Relaxed structures: CsCu2BiCl6

Hydrostatic pressure was applied to CsCu2BiCl6. The atoms and the lattice relaxed at each pressure.

CsCu2BiCl6 (R-3), at 0.5 GPa, relaxed in r2SCAN (our DFT code):
{"group": "R-3", "cell": {"a": 6.818, "c": 24.089}, "sites": [["Bi", "3b", 0, 0, 0.5], ["Cl", "18f", 0.0032, 0.6536, 0.898], ["Cs", "3a", 0, 0, 0], ["Cu", "6c", 0, 0, 0.2236]]}

CsCu2BiCl6 (R-3), at 0.5 GPa, relaxed in PBEsol (our DFT code):
{"group": "R-3", "cell": {"a": 6.774, "c": 23.687}, "sites": [["Bi", "3b", 0, 0, 0.5], ["Cl", "18f", 0.0049, 0.351, 0.8987], ["Cs", "3a", 0, 0, 0], ["Cu", "6c", 0, 0, 0.2253]]}

CsCu2BiCl6 (R-3), at 0.5 GPa, relaxed in LDA (CP2K):
{"group": "R-3", "cell": {"a": 6.542, "c": 24.194}, "sites": [["Bi", "3b", 0, 0, 0.5], ["Cl", "18f", 0.0051, 0.6591, 0.5624], ["Cs", "3a", 0, 0, 0], ["Cu", "6c", 0, 0, 0.2212]]}

CsCu2BiCl6 (R-3), at 1 GPa, relaxed in r2SCAN (our DFT code):
{"group": "R-3", "cell": {"a": 6.796, "c": 23.672}, "sites": [["Bi", "3b", 0, 0, 0.5], ["Cl", "18f", 0.0031, 0.6538, 0.8989], ["Cs", "3a", 0, 0, 0], ["Cu", "6c", 0, 0, 0.2244]]}

CsCu2BiCl6 (R-3), at 1 GPa, relaxed in PBEsol (our DFT code):
{"group": "R-3", "cell": {"a": 6.741, "c": 23.344}, "sites": [["Bi", "3b", 0, 0, 0.5], ["Cl", "18f", 0.005, 0.6557, 0.8993], ["Cs", "3a", 0, 0, 0], ["Cu", "6c", 0, 0, 0.2255]]}

CsCu2BiCl6 (R-3), at 1 GPa, relaxed in LDA (CP2K):
{"group": "R-3", "cell": {"a": 6.499, "c": 24.061}, "sites": [["Bi", "3b", 0, 0, 0.5], ["Cl", "18f", 0.0075, 0.6819, 0.8959], ["Cs", "3a", 0, 0, 0], ["Cu", "6c", 0, 0, 0.2212]]}

CsCu2BiCl6 (R-3), at 1.5 GPa, relaxed in r2SCAN (our DFT code):
{"group": "R-3", "cell": {"a": 6.762, "c": 23.423}, "sites": [["Bi", "3b", 0, 0, 0.5], ["Cl", "18f", 0.0032, 0.3474, 0.8993], ["Cs", "3a", 0, 0, 0], ["Cu", "6c", 0, 0, 0.2246]]}

CsCu2BiCl6 (R-3), at 1.5 GPa, relaxed in PBEsol (our DFT code):
{"group": "R-3", "cell": {"a": 6.706, "c": 23.099}, "sites": [["Bi", "3b", 0, 0, 0.5], ["Cl", "18f", 0.0051, 0.6581, 0.8996], ["Cs", "3a", 0, 0, 0], ["Cu", "6c", 0, 0, 0.2256]]}

CsCu2BiCl6 (R-3), at 1.5 GPa, relaxed in LDA (CP2K):
{"group": "R-3", "cell": {"a": 6.462, "c": 23.94}, "sites": [["Bi", "3b", 0, 0, 0.5], ["Cl", "18f", 0.0073, 0.3233, 0.8961], ["Cs", "3a", 0, 0, 0], ["Cu", "6c", 0, 0, 0.2212]]}
